Crystal record: YNiSn2O7 (Cmme)

The starting structure is that of GdMnGe2O7 (Cmme), with Mn replaced by Ni, Ge replaced by Sn, and Gd replaced by Y.

Method
VASP relaxed the atoms and the lattice in PBE+U, with PBE PAW potentials (O, Ni_pv, Y_sv, Sn_d), a 520 eV cutoff, Gaussian smearing of 0.05 eV, U = 6.2 eV on Ni d and 4×4×5 k-points along the computed cell's own vectors. r2SCAN was run once at that geometry, with no U, from the same starting spins. The spins are collinear and spin–orbit coupling is left out, so no moment has an orbital part. An atom's moment is the part within a sphere round it, so the atoms' moments needn't add up to the cell's. In a test, such moments on V to Ni lay typically 0.2 to 0.4 μB from measured ordered moments. In a test, a search of spin orders like the one below ended with antiparallel spins for three in four known antiferromagnets, and with parallel ones for seven in eight ferromagnets.

Computing times, on virtual CPUs of a shared Intel Xeon server
Method | k-points | Work | Runs | Total CPU time
PBE+U (VASP) | 4×4×5 | 1 cell of 22 atoms, relaxed | 6 | 7 h
r2SCAN (VASP) | 4×4×5 | 1 cell of 22 atoms, fixed geometry | 1 | 77 min
A total includes any relaxation, mostly from another method's geometry, and further runs for band edges, spin states, other properties or references, whose cells and meshes can differ.

A machine-learned potential finds that the relaxed structure, once disturbed, distorts and gains about 12 meV per atom or more. The PBE+U formation energy is against the pure elements, each relaxed by the same method but with no U on Ni. It includes the fitted corrections of Wang et al. (2021) that the Materials Project uses: −0.687 eV for each O and −2.541 eV for each Ni. In a test on known compounds, such values lay typically 0.05 eV per atom from measured enthalpies, and over 0.18 in one case of ten. It doesn't show whether the crystal is stable against other compounds.

Structure
The crystal is orthorhombic, Cmme (No. 67), with a = 7.774 Å, b = 13.661 Å, c = 5.134 Å. These and the sites are of the conventional cell, and the computed one has 22 atoms.

Element | Site | Position | Spin moment in PBE+U (μB) | Spin moment in r2SCAN (μB)
O | 4g | 0, 1/4, 0.2727 | 0.07 | 0.13
O | 16o | 0.3032, 0.1455, 0.2355 | −0.07 | −0.02
O | 8m | 0, 0.0205, 0.2528 | −0.02 | −0.01
Ni | 4e | 1/4, 1/4, 0 | 1.28 | 0.96
Y | 4a | 1/4, 0, 0 | 0.00 | 0.00
Sn | 8m | 0, 0.1290, 0.5101 | 0.00 | 0.00

Results
Property | Method and value
Net spin moment of the 22-atom cell | PBE+U gives 2.00 μB, r2SCAN gives 2.00 μB
Formation energy | PBE+U gives −2.192 eV/atom
Volume | PBE+U gives 12.39 Å³ per atom

In PBE+U the state given has parallel spins, and a gap at the computed k-points. Its spins started with sizes of 1 μB on Ni. The crystal was first relaxed from a start with parallel spins, and one other pattern of signs was then tried at that geometry. The first state is the one given. The other had antiparallel spins that cancel, and lay within 1 meV per atom of Ni of it, above or below. So small a difference leaves the true order open. The relaxation kept the symmetry of the atoms and their starting spins. Any distortions of under 0.02 Å were then averaged out.